Crystal record: MoWAl2N4 (P3m1)

MoWAl2N4 was modelled from WAlN2 (P3m1; itself made from WN by substitution) by making a 1 + 1 superlattice of W and Mo (0001) planes (on the ordered crystal's own axes).

PBEsol: plane-wave DFT (GPAW), gave the structure
SevenNet-l3i5: machine-learned potential, relaxed for itself
LDA: plane-wave DFT (VASP), relaxed for itself

Computing times, on virtual CPUs of a shared server
Method | k-points | One run
PBEsol (GPAW) | 15×15×3 | 2.2 min on 6 CPUs
LDA (VASP) | 15×15×3 | not given
r2SCAN (Quantum ESPRESSO) | 15×15×3 | not given
SevenNet-l3i5 | n/a | under 1 s on 1 CPU
One run is the wall time to compute the 8-atom cell from scratch, at fixed geometry with those k-points, plus any analysis of its bands, orbitals and charges, which differs between methods.

The density of states is a broadened average over interpolated bands, and can be 20% or more from the value at the Fermi level itself.

The crystal is trigonal (P3m1). Its primitive cell in extended XYZ format, in Å:
8
Lattice="2.9841 0 0 -1.4921 2.5843 0 0 0 11.4851" pbc="T T T"
N 1.492 0.861 0.27
N 1.492 0.861 5.986
N 0 1.723 2.832
N 0 1.723 8.528
Al 1.492 0.861 2.154
Al 1.492 0.861 7.88
Mo 0 1.723 4.864
W 0 1.723 10.555

Property | Method and value
Formation energy (eV/atom) | PBEsol gives −0.686, SevenNet-l3i5 gives −0.613, LDA gives −0.947
Volume per atom (Å³) | PBEsol gives 11.07, SevenNet-l3i5 gives 11.50, LDA gives 10.86
Bulk modulus (GPa) | SevenNet-l3i5 gives 206
Density of states within 0.4 eV of E_F (states/eV per atom) | PBEsol gives 0.58, LDA gives 0.57

It has no band gap in PBEsol, and the states at the Fermi level are mainly Mo d and W d.

At 0 K, SevenNet-l3i5 finds no imaginary vibration in a supercell of 32 atoms.